Relaxed structures: CaTi2O5

In CaTi2O5, every O atom was replaced by S or Se. Each began in the structure of CaTi2O5, and the atoms and the lattice relaxed within its symmetry.

CaTi2O5 (C2), relaxed in r2SCAN:
{"group": "C2", "cell": {"a": 16.879, "b": 3.794, "c": 9.048, "beta": 100.91}, "sites": [["Ca", "2a", 0, 0.0023, 0], ["Ca", "4c", 0.1619, 0.0055, 0.5214], ["O", "2b", 0, 0.5071, 0.5], ["O", "4c", 0.0437, 0.0091, 0.7223], ["O", "4c", 0.0451, 0.5089, 0.1766], ["O", "4c", 0.114, 0.5085, 0.9363], ["O", "4c", 0.156, 0.5069, 0.6745], ["O", "4c", 0.1701, 0.0081, 0.1652], ["O", "4c", 0.1961, 0.5066, 0.3887], ["O", "4c", 0.2372, 0.0088, 0.8931], ["Ti", "4c", 0.0401, 0.488, 0.7069], ["Ti", "4c", 0.155, 0.5078, 0.1901], ["Ti", "4c", 0.2076, 0.5094, 0.8701]]}

CaTi2O5 (C2), relaxed in r2SCAN0:
{"group": "C2", "cell": {"a": 16.757, "b": 3.772, "c": 9.012, "beta": 100.77}, "sites": [["Ca", "2a", 0, 0.0022, 0], ["Ca", "4c", 0.161, 0.0054, 0.5218], ["O", "2b", 0, 0.5085, 0.5], ["O", "4c", 0.0442, 0.0093, 0.7196], ["O", "4c", 0.0451, 0.509, 0.1782], ["O", "4c", 0.1138, 0.5086, 0.9359], ["O", "4c", 0.1562, 0.5072, 0.6758], ["O", "4c", 0.1704, 0.0081, 0.1651], ["O", "4c", 0.1955, 0.5068, 0.3876], ["O", "4c", 0.2377, 0.0088, 0.8938], ["Ti", "4c", 0.0402, 0.4863, 0.7064], ["Ti", "4c", 0.155, 0.5078, 0.1908], ["Ti", "4c", 0.2075, 0.5095, 0.8706]]}

CaTi2S5 (C2), unstable to distortion according to a learned potential, relaxed in PBEsol:
{"group": "C2", "cell": {"a": 19.777, "b": 4.759, "c": 10.641, "beta": 100.64}, "sites": [["Ca", "2a", 0, 0.0183, 0], ["Ca", "4c", 0.1598, 0.0105, 0.5242], ["S", "2b", 0, 0.5176, 0.5], ["S", "4c", 0.0338, 0.5209, 0.1666], ["S", "4c", 0.0566, 0.9981, 0.7072], ["S", "4c", 0.1188, 0.5207, 0.934], ["S", "4c", 0.1541, 0.0053, 0.149], ["S", "4c", 0.173, 0.5097, 0.6669], ["S", "4c", 0.1943, 0.5129, 0.3868], ["S", "4c", 0.2309, 0.0104, 0.8813], ["Ti", "4c", 0.0582, 0.4659, 0.7102], ["Ti", "4c", 0.1504, 0.4906, 0.1748], ["Ti", "4c", 0.2264, 0.5094, 0.8822]]}

CaTi2S5 (C2), unstable to distortion according to a learned potential, relaxed in HSE06:
{"group": "C2", "cell": {"a": 20.143, "b": 4.786, "c": 10.901, "beta": 101.27}, "sites": [["Ca", "2a", 0, 0.0184, 0], ["Ca", "4c", 0.1597, 0.0051, 0.5231], ["S", "2b", 0, 0.5319, 0.5], ["S", "4c", 0.038, 0.5213, 0.1638], ["S", "4c", 0.0488, 0.0029, 0.7169], ["S", "4c", 0.1169, 0.5268, 0.9324], ["S", "4c", 0.1622, 0.0067, 0.1534], ["S", "4c", 0.1648, 0.5047, 0.6666], ["S", "4c", 0.1942, 0.5071, 0.3884], ["S", "4c", 0.236, 0.0158, 0.8893], ["Ti", "4c", 0.0499, 0.453, 0.71], ["Ti", "4c", 0.1533, 0.4824, 0.1813], ["Ti", "4c", 0.2168, 0.5212, 0.8734]]}

CaTi2S5 (C2), unstable to distortion according to a learned potential, relaxed in r2SCAN0:
{"group": "C2", "cell": {"a": 19.975, "b": 4.785, "c": 10.944, "beta": 101.18}, "sites": [["Ca", "2a", 0, 0.0187, 0], ["Ca", "4c", 0.1551, 0.0028, 0.5227], ["S", "2b", 0, 0.5373, 0.5], ["S", "4c", 0.038, 0.522, 0.1647], ["S", "4c", 0.0492, 0.005, 0.7133], ["S", "4c", 0.1163, 0.5254, 0.9308], ["S", "4c", 0.1612, 0.008, 0.1527], ["S", "4c", 0.1659, 0.5039, 0.6669], ["S", "4c", 0.1947, 0.5044, 0.3893], ["S", "4c", 0.2358, 0.0147, 0.8896], ["Ti", "4c", 0.0502, 0.4536, 0.7097], ["Ti", "4c", 0.1544, 0.4861, 0.1853], ["Ti", "4c", 0.2165, 0.5186, 0.8727]]}

CaTi2Se5 (C2), unstable to distortion according to a learned potential, relaxed in PBEsol:
{"group": "C2", "cell": {"a": 20.701, "b": 5.009, "c": 11.099, "beta": 99.74}, "sites": [["Ca", "2a", 0, 0.033, 0], ["Ca", "4c", 0.1643, 0.0148, 0.5262], ["Se", "2b", 0, 0.5164, 0.5], ["Se", "4c", 0.032, 0.5332, 0.1649], ["Se", "4c", 0.0591, 0.9942, 0.7051], ["Se", "4c", 0.1189, 0.528, 0.9331], ["Se", "4c", 0.1517, 0.9963, 0.1532], ["Se", "4c", 0.1769, 0.5118, 0.6676], ["Se", "4c", 0.1921, 0.5175, 0.3853], ["Se", "4c", 0.2289, 0.0089, 0.8778], ["Ti", "4c", 0.0605, 0.4623, 0.7076], ["Ti", "4c", 0.1499, 0.473, 0.1685], ["Ti", "4c", 0.2302, 0.5077, 0.8886]]}

CaTi2Se5 (C2), unstable to distortion according to a learned potential, relaxed in HSE06:
{"group": "C2", "cell": {"a": 21.193, "b": 5.062, "c": 11.368, "beta": 100.91}, "sites": [["Ca", "2a", 0, 0.0278, 0], ["Ca", "4c", 0.1644, 0.0058, 0.5271], ["Se", "2b", 0, 0.5368, 0.5], ["Se", "4c", 0.0362, 0.5278, 0.1623], ["Se", "4c", 0.0518, 0.9988, 0.7178], ["Se", "4c", 0.1179, 0.5343, 0.9339], ["Se", "4c", 0.1599, 0, 0.1529], ["Se", "4c", 0.1671, 0.5035, 0.6672], ["Se", "4c", 0.1926, 0.508, 0.3881], ["Se", "4c", 0.2356, 0.019, 0.8864], ["Ti", "4c", 0.0517, 0.4479, 0.709], ["Ti", "4c", 0.1517, 0.4655, 0.1768], ["Ti", "4c", 0.2196, 0.5294, 0.8774]]}
